GaAsS3Se (P1)

The starting structure is a calculated one from the Open Quantum Materials Database.

How was it computed?
Structure relaxed by r2SCAN in our DFT code. Also run on that structure: the hybrid HSE06 (our DFT code). Relaxed separately: PBEsol (our DFT code).

Computing times, on virtual CPUs of a shared Intel Xeon server
Method | k-points | One run
r2SCAN (our DFT code) | 5×5×5 | 2.3 min on 1 CPU
PBEsol (our DFT code) | 5×5×5 | 95 s on 1 CPU
r2SCAN+D3(BJ) (our DFT code) | 5×5×5 | 78 s on 1 CPU
MGGAC (VASP) | 5×5×5 | not given
DD-RSH-CAM (VASP) | 3×3×3 | not given
HSE06 (our DFT code) | 3×3×3 | 78 s on 1 CPU
One run is the wall time to compute the 6-atom cell from scratch, at fixed geometry with those k-points, plus any analysis of its bands, orbitals and charges, which differs between methods. One run of DD-RSH-CAM (VASP) leaves out the run for its permittivity.

The formation energy's elemental references include the S8 molecule.

Where are the atoms?
The crystal is triclinic (P1). Its primitive cell in extended XYZ format, in Å:
6
Lattice="5.6834 0.0035 -0.0058 -0.0006 5.7948 -0.0119 -2.8394 -2.781 4.6047" pbc="T T T"
S -1.308 -1.491 3.48
S 1.315 4.325 1.154
S 1.338 1.696 3.458
Ga 2.846 3.014 4.582
As 0.015 2.999 2.307
Se 4.275 1.612 1.093

Ga has 3 S at 2.29 to 2.30 and 1 Se at 2.41 Å; As has 3 S at 2.19 and 1 Se at 2.33 Å.

What does the calculation predict?
Property | r2SCAN | HSE06 | PBEsol
Band gap (eV) | 1.74 | 2.46 | 1.11
Formation energy (eV/atom) | −0.348 | n/a | −0.243
Volume per atom (Å³) | 25.23 | n/a | 23.99
Mean static permittivity | 8.7 | n/a | 11.3
Bulk modulus (GPa) | n/a | n/a | 20
Harmonic-mean electron mass (m_e) | 0.803 | n/a | 0.631

In r2SCAN the gap is indirect; the valence edge is mainly Se p and S p; the conduction edge is mainly S p and As s. Local-orbital LDA in the program SIESTA has no result, as it relaxes the parent to another structure.

What is known of its stability?
At 0 K, r2SCAN finds no imaginary vibration at the zone centre.